Relaxed structures: ScS

Films of ScS with (10-10) faces were cut to different thicknesses. Each has the bulk's composition, and bare surfaces. The in-plane lattice was held at the bulk's, and all atoms relaxed.

ScS (P63/mmc), relaxed in r2SCAN:
{"group": "P6_3/mmc", "cell": {"a": 3.614, "c": 6.372}, "sites": [["S", "2c", "1/3", "2/3", 0.25], ["Sc", "2a", 0, 0, 0]]}

The (10-10) surface of ScS (P63/mmc), 6.1 Å film, relaxed in r2SCAN:
8
Lattice="3.6135 0 0 0 6.3718 0 0 0 18.1247" pbc="T T F"
S 0 1.593 6.486
Sc 1.807 0.107 7.568
Sc 1.807 3.079 7.568
S 0 4.779 8.458
S 1.807 1.593 9.667
Sc 0 3.293 10.557
Sc 0 6.264 10.557
S 1.807 4.779 11.638

The (10-10) surface of ScS (P63/mmc), 6.1 Å film, relaxed in PBEsol:
8
Lattice="3.5483 0 0 0 6.3697 0 0 0 18.1247" pbc="T T F"
S 0 1.592 6.527
Sc 1.774 0.109 7.598
Sc 1.774 3.076 7.598
S 0 4.777 8.47
S 1.774 1.592 9.655
Sc 0 3.294 10.526
Sc 0 6.261 10.526
S 1.774 4.777 11.598

The (10-10) surface of ScS (P63/mmc), 9.2 Å film, relaxed in r2SCAN:
12
Lattice="3.6135 0 0 0 6.3718 0 0 0 21.1994" pbc="T T F"
S 0 1.593 6.479
Sc 1.807 0.087 7.533
Sc 1.807 3.099 7.533
S 0 4.779 8.466
S 1.807 1.593 9.597
Sc 0 0 10.6
Sc 0 3.186 10.6
S 1.807 4.779 11.603
S 0 1.593 12.733
Sc 1.807 3.273 13.666
Sc 1.807 6.285 13.666
S 0 4.779 14.72

The (10-10) surface of ScS (P63/mmc), 9.2 Å film, relaxed in PBEsol:
12
Lattice="3.5483 0 0 0 6.3697 0 0 0 21.1994" pbc="T T F"
S 0 1.592 6.561
Sc 1.774 0.093 7.621
Sc 1.774 3.092 7.621
S 0 4.777 8.505
S 1.774 1.592 9.631
Sc 0 0 10.6
Sc 0 3.185 10.6
S 1.774 4.777 11.569
S 0 1.592 12.694
Sc 1.774 3.278 13.578
Sc 1.774 6.277 13.578
S 0 4.777 14.638

The (10-10) surface of ScS (P63/mmc), 12.3 Å film, relaxed in r2SCAN:
16
Lattice="3.6135 0 0 0 6.3718 0 0 0 24.2742" pbc="T T F"
S 0 1.593 6.439
Sc 1.807 0.085 7.497
Sc 1.807 3.101 7.497
S 0 4.779 8.434
S 1.807 1.593 9.555
Sc 0 3.206 10.547
Sc 0 6.352 10.547
S 1.807 4.779 11.622
S 0 1.593 12.653
Sc 1.807 0.02 13.727
Sc 1.807 3.166 13.727
S 0 4.779 14.719
S 1.807 1.593 15.841
Sc 0 3.271 16.777
Sc 0 6.287 16.777
S 1.807 4.779 17.836

The (10-10) surface of ScS (P63/mmc), 12.3 Å film, relaxed in PBEsol:
16
Lattice="3.5483 0 0 0 6.3697 0 0 0 24.2742" pbc="T T F"
S 0 1.592 6.547
Sc 1.774 0.091 7.606
Sc 1.774 3.093 7.606
S 0 4.777 8.496
S 1.774 1.592 9.615
Sc 0 3.205 10.584
Sc 0 6.349 10.584
S 1.774 4.777 11.634
S 0 1.592 12.64
Sc 1.774 0.02 13.69
Sc 1.774 3.165 13.69
S 0 4.777 14.659
S 1.774 1.592 15.778
Sc 0 3.276 16.669
Sc 0 6.278 16.669
S 1.774 4.777 17.727
